Hexagonal Nb2W3C5 from first principles

Nb2W3C5 was derived from Nb2W3N5 (P-6m2; itself made from WN by substitution) by replacing N by C.

How was it computed?
VASP relaxed the cell in r2SCAN, with PBE PAW potentials (C, Nb_sv, W_sv), a 520 eV cutoff, Gaussian smearing of 0.1 eV. A copy was also relaxed with the machine-learned potential MACE-MPA-0.

Computing times, on virtual CPUs of a shared server
Method | k-points | One run
r2SCAN (VASP) | 13×13×2 | not given
r2SCAN (GPAW) | 13×13×2 | 3 min on 8 CPUs
MACE-MPA-0 | n/a | under 1 s on 1 CPU
One run is the wall time to compute the 10-atom cell from scratch, at fixed geometry with those k-points, plus any analysis of its bands, orbitals and charges, which differs between methods.

The density of states is a broadened average over interpolated bands, and can be 20% or more from the value at the Fermi level itself. The formation energy's elemental references include diamond-cubic C.

Where are the atoms?
The crystal is hexagonal (P-6m2). Its primitive cell in extended XYZ format, in Å:
10
Lattice="2.9645 0 0 -1.4822 2.5673 0 0 0 14.28" pbc="T T T"
C 1.482 0.856 11.505
C 1.482 0.856 0
C 1.482 0.856 2.775
C 1.482 0.856 5.767
C 1.482 0.856 8.513
Nb 0 0 4.28
Nb 0 0 10
W 0 0 12.863
W 0 0 1.417
W 0 0 7.14

What is known of its stability?
At 0 K, MACE-MPA-0 finds no imaginary vibration in a supercell of 40 atoms.

What does the calculation predict?
Property | Method and value
Formation energy (eV/atom) | r2SCAN gives −0.233, MACE-MPA-0 gives −0.167
Volume per atom (Å³) | r2SCAN gives 10.87, MACE-MPA-0 gives 10.77
Bulk modulus (GPa) | MACE-MPA-0 gives 409
Density of states at E_F (states/eV per atom) | r2SCAN gives 0.40

It has no band gap in r2SCAN, and the states at the Fermi level are mainly Nb d and W d.